Computed properties of LaYFe2CGe2 (Cm)

The starting structure is a calculated one from the Open Quantum Materials Database.

PBEsol: plane-wave DFT, gave the structure
HSE06: hybrid DFT, at the PBEsol geometry
PET-OMat-S: machine-learned potential, relaxed for itself
r2SCAN: meta-GGA DFT, relaxed for itself

Computing times, on virtual CPUs of a shared AMD EPYC server
Method | k-points | One run
PBEsol | 11×11×8 | 68 s on 2 CPUs
r2SCAN | 11×11×8 | 2.1 min on 1 CPU
HSE06 | 10×10×8 | 98 s on 12 CPUs
HSEsol | 10×10×8 | 1.8 min on 12 CPUs
PET-OMat-S | n/a | under 1 s on 1 CPU
PBEsol+DMFT (w2dynamics) | 10×10×10 | not given
One run is the wall time to compute the 7-atom cell from scratch, at fixed geometry with those k-points, plus any analysis of its bands, orbitals and charges, which differs between methods. DMFT's k-points and times are for primitive cells, which can have fewer atoms, and one run covers its bands and all the iterations of its loop.

The properties listed below are for a state with no moment on Fe. The formation energy's elemental references include diamond-cubic C. HSE06 tends to make a metal's bands too wide and its moments too large, so a GGA is often nearer to measurement. The density of states is a broadened average over interpolated bands, and can be 20% or more from the value at the Fermi level itself.

The crystal is monoclinic (Cm). Its primitive cell in POSCAR format:
LaYFe2CGe2
1.0
5.3881 -2.0062 0.0024
5.3881 2.0062 0.0024
-4.3755 0 5.3841
C Fe Ge Y La
1 2 2 1 1
Direct
0.5631 0.5631 0.3093
0.3669 0.3669 0.2126
0.7535 0.7535 0.384
0.3887 0.3887 0.5699
0.7288 0.7288 0.0188
0.1128 0.1128 0.5813
0.0003 0.0003 0

Property | Method and value
Formation energy (eV/atom) | PBEsol gives −0.639, PET-OMat-S gives −0.587, r2SCAN gives −0.496
Volume per atom (Å³) | PBEsol gives 16.63, PET-OMat-S gives 17.28, r2SCAN gives 17.19
Bulk modulus (GPa) | PBEsol gives 112, PET-OMat-S gives 97, r2SCAN gives 103
Density of states at E_F (states/eV per atom) | PBEsol gives 0.53, HSE06 gives 0.32, r2SCAN gives 0.50
Shear modulus (GPa) | PBEsol gives 64, PET-OMat-S gives 55, r2SCAN gives 61
Debye temperature from elasticity (K) | PBEsol gives 388, PET-OMat-S gives 364, r2SCAN gives 382

It has no band gap in PBEsol. It has none in HSE06 or HSEsol either. Dynamical mean-field theory (PBEsol+DMFT in w2dynamics; U = 6.6 eV and J = 0.82 eV on Fe d; no 4f states) describes the paramagnet at 600 K. Such results depend on U and J. The paramagnet is a Fermi liquid. It has a mass enhancement of 1.2 and no large unscreened d moment.

At 0 K, PBEsol finds no imaginary vibration at the zone centre.